Orthorhombic TlMnVF7 from first principles

The starting structure is that of TlCdZrF7 (Cmcm), with Zr replaced by V, and Cd replaced by Mn.

VASP relaxed the atoms and the lattice in PBE+U, with PBE PAW potentials (F, V_pv, Mn_pv, Tl_d), a 520 eV cutoff, Gaussian smearing of 0.05 eV, U = 3.25 eV on V d, U = 3.9 eV on Mn d and 4×4×3 k-points along the computed cell's own vectors. r2SCAN was run once at that geometry, with no U, from the same starting spins. The spins are collinear and spin–orbit coupling is left out, so no moment has an orbital part. An atom's moment is the part within a sphere round it, so the atoms' moments needn't add up to the cell's. In a test, such moments on V to Ni lay typically 0.2 to 0.4 μB from measured ordered moments. In a test, a search of spin orders like the one below ended with antiparallel spins for three in four known antiferromagnets, and with parallel ones for seven in eight ferromagnets.

Computing times, on virtual CPUs of a shared Intel Xeon server
Method | k-points | Work | Runs | Total CPU time
PBE+U (VASP) | 4×4×3 | 1 cell of 20 atoms, relaxed | 5 | 2 h
r2SCAN (VASP) | 4×4×3 | 1 cell of 20 atoms, fixed geometry | 1 | 1.9 h
A total includes any relaxation, mostly from another method's geometry, and further runs for band edges, spin states, other properties or references, whose cells and meshes can differ.

The PBE+U formation energy is against the pure elements, each relaxed by the same method but with no U on V or Mn. It includes the fitted corrections of Wang et al. (2021) that the Materials Project uses: −0.462 eV for each F, −1.700 eV for each V and −1.668 eV for each Mn. In a test on known compounds, such values lay typically 0.05 eV per atom from measured enthalpies, and over 0.18 in one case of ten. It doesn't show whether the crystal is stable against other compounds.

The crystal is orthorhombic (Cmcm). Its 20-atom cell in fractional coordinates:
a, b, c = 6.339, 6.339, 8.146 Å; α, β, γ = 90°, 90°, 117.61°
F 0.8062 0.1938 0.4847
F 0.8429 0.5652 0.75
F 0.4348 0.1571 0.75
F 0.1571 0.4348 0.25
F 0.8062 0.1938 0.0153
F 0.1938 0.8062 0.5153
F 0.8373 0.5151 0.25
F 0.4849 0.1627 0.25
F 0.5652 0.8429 0.25
F 0.5151 0.8373 0.75
F 0.1938 0.8062 0.9847
F 0.1627 0.4849 0.75
F 0.0134 0.9866 0.75
F 0.9866 0.0134 0.25
V 0.1882 0.8118 0.75
V 0.8118 0.1882 0.25
Mn 0.804 0.196 0.75
Mn 0.196 0.804 0.25
Tl 0.5 0.5 0.5
Tl 0.5 0.5 0

Spin moments in μB, in the same order of atoms:
PBE+U: 0.02 0.01 0.01 0.01 0.02 0.02 −0.01 −0.01 0.01 −0.01 0.02 −0.01 −0.02 −0.02 1.10 1.10 4.66 4.66 0.00 0.00
r2SCAN: 0.03 0.02 0.02 0.02 0.03 0.03 0.00 0.00 0.02 0.00 0.03 0.00 −0.02 −0.02 1.13 1.13 4.58 4.58 0.00 0.00

Net spin moment of the 20-atom cell: PBE+U gives 12.00 μB, r2SCAN gives 12.00 μB
Formation energy: PBE+U gives −2.828 eV/atom
Volume: PBE+U gives 14.50 Å³ per atom

In PBE+U the state given has parallel spins, and a gap at the computed k-points. Its spins started with sizes of 3 μB on V and 5 μB on Mn. The crystal was first relaxed from a start with parallel spins, and two other patterns of signs were then tried at that geometry. The first state is the one given. The nearest other had antiparallel spins that cancel, and lay 4 meV per atom of Mn or V above it. So small a difference leaves the true order open. The relaxation kept the symmetry of the atoms and their starting spins. Any distortions of under 0.02 Å were then averaged out.